Relaxed structures: TiB2

The amount of Cr in TiB2 was varied, by putting it in place of one Ti atom in cells of 24 and 12 atoms. In each cell the atoms and the lattice relaxed.

Cr substituting for Ti in TiB2 (P6/mmm), 12.5% Cr, spin-polarized, relaxed in r2SCAN:
{"group": "P6/mmm", "cell": {"a": 6.039, "c": 6.397}, "sites": [["B", "4h", "1/3", "2/3", 0.2483], ["B", "12o", 0.1663, 0.3325, 0.2486], ["Cr", "1a", 0, 0, 0], ["Ti", "1b", 0, 0, 0.5], ["Ti", "3f", 0, 0.5, 0], ["Ti", "3g", 0, 0.5, 0.5]]}

Cr substituting for Ti in TiB2 (P6/mmm), 12.5% Cr, spin-polarized, relaxed in PBEsol:
{"group": "P6/mmm", "cell": {"a": 6.02, "c": 6.296}, "sites": [["B", "4h", "1/3", "2/3", 0.2472], ["B", "12o", 0.166, 0.332, 0.2477], ["Cr", "1a", 0, 0, 0], ["Ti", "1b", 0, 0, 0.5], ["Ti", "3f", 0, 0.5, 0], ["Ti", "3g", 0, 0.5, 0.5]]}

Cr substituting for Ti in TiB2 (P6/mmm), 12.5% Cr, spin-polarized, relaxed in HSE06:
{"group": "P6/mmm", "cell": {"a": 6.022, "c": 6.374}, "sites": [["B", "4h", "1/3", "2/3", 0.2489], ["B", "12o", 0.1664, 0.3328, 0.2493], ["Cr", "1a", 0, 0, 0], ["Ti", "1b", 0, 0, 0.5], ["Ti", "3f", 0, 0.5, 0], ["Ti", "3g", 0, 0.5, 0.5]]}

Cr substituting for Ti in TiB2 (P6/mmm), 25% Cr, spin-polarized, relaxed in r2SCAN:
{"group": "Fmmm", "cell": {"a": 6.025, "b": 6.374, "c": 10.427}, "sites": [["B", "16j", 0.25, 0.25, 0.0827], ["B", "16m", 0, 0.2492, 0.3337], ["Cr", "4a", 0, 0, 0], ["Ti", "4b", 0, 0, 0.5], ["Ti", "8d", 0.25, 0, 0.25]]}

Cr substituting for Ti in TiB2 (P6/mmm), 25% Cr, spin-polarized, relaxed in PBEsol:
{"group": "Fmmm", "cell": {"a": 6.003, "b": 6.235, "c": 10.402}, "sites": [["B", "16j", 0.25, 0.25, 0.0828], ["B", "16m", 0, 0.2499, 0.3339], ["Cr", "4a", 0, 0, 0], ["Ti", "4b", 0, 0, 0.5], ["Ti", "8d", 0.25, 0, 0.25]]}

Cr substituting for Ti in TiB2 (P6/mmm), 25% Cr, spin-polarized, relaxed in HSE06:
{"group": "Fmmm", "cell": {"a": 6.012, "b": 6.365, "c": 10.404}, "sites": [["B", "16j", 0.25, 0.25, 0.0828], ["B", "16m", 0, 0.2488, 0.3335], ["Cr", "4a", 0, 0, 0], ["Ti", "4b", 0, 0, 0.5], ["Ti", "8d", 0.25, 0, 0.25]]}
